Relaxed structures: Hg4SSeTe2

The Se and Te atoms of Hg4SSeTe2 were arranged in different patterns on the sites that they share. All patterns used one cell of 16 atoms with 6 of these sites, and the atoms and the lattice relaxed.

Hg4SSeTe2 (Fmm2), relaxed in r2SCAN (VASP):
{"group": "Fmm2", "cell": {"a": 8.963, "b": 8.967, "c": 12.589}, "sites": [["Hg", "8c", 0, 0.2424, 0.6146], ["Hg", "8d", 0.2427, 0, 0.3855], ["S", "4a", 0, 0, 0.4999], ["Se", "4a", 0, 0, 0], ["Te", "8b", 0.25, 0.25, 0.25]]}

Hg4SSeTe2 (Fmm2), relaxed in PBEsol (VASP):
{"group": "Fmm2", "cell": {"a": 8.879, "b": 8.883, "c": 12.496}, "sites": [["Hg", "8c", 0, 0.2423, 0.6144], ["Hg", "8d", 0.2425, 0, 0.3856], ["S", "4a", 0, 0, 0.4999], ["Se", "4a", 0, 0, 0], ["Te", "8b", 0.25, 0.25, 0.25]]}

Hg4SSeTe2 (Ama2), relaxed in PBEsol (VASP):
{"group": "Ama2", "cell": {"a": 8.873, "b": 8.872, "c": 12.501}, "sites": [["Hg", "4b", 0.25, 0.0213, 0.133], ["Hg", "4b", 0.25, 0.4879, 0.1232], ["Hg", "8c", 0.0167, 0.2417, 0.3722], ["S", "4b", 0.25, 0.2545, 0.2501], ["Se", "4a", 0, 0, 0.5], ["Te", "4a", 0, 0, 0.9995], ["Te", "4b", 0.25, 0.2515, 0.7498]]}

Hg4SSeTe2 (P1), relaxed in r2SCAN (VASP):
16
Lattice="-3.1661 3.1637 6.3064 3.1624 -3.1646 6.305 6.3302 6.33 -0.0023" pbc="T T T"
Se 0.015 0.011 0.015
Hg 4.684 4.681 1.42
Hg 1.675 1.578 1.519
Te 3.197 6.35 3.147
Se 3.126 -0.018 3.16
Te -0.026 3.133 3.152
Hg 4.777 1.431 4.728
Hg 1.592 -1.505 4.834
Hg 1.465 4.865 4.779
Hg 4.797 7.859 4.91
S 0.052 0.028 6.301
S 6.289 -0.02 6.3
Te 3.146 3.154 6.296
Hg 4.881 4.859 7.749
Hg 1.431 1.559 7.892
Te 3.188 6.34 9.451

Hg4SSeTe2 (P1), relaxed in PBEsol (VASP):
16
Lattice="-3.1388 3.1367 6.2522 3.1342 -3.1369 6.25 6.2751 6.2758 -0.0024" pbc="T T T"
Se 0.012 0.01 0.014
Hg 4.644 4.642 1.407
Hg 1.659 1.561 1.504
Se 3.101 -0.018 3.132
Te -0.024 3.109 3.124
Te 3.167 6.294 3.12
Hg 4.738 1.414 4.691
Hg 1.451 4.823 4.745
Hg 1.576 -1.488 4.79
Hg -1.52 1.518 4.865
S 0.05 0.029 6.244
S 6.233 -0.02 6.248
Te 3.123 3.129 6.241
Hg 4.84 4.822 7.685
Hg 1.417 1.544 7.816
Te 3.157 6.284 9.371
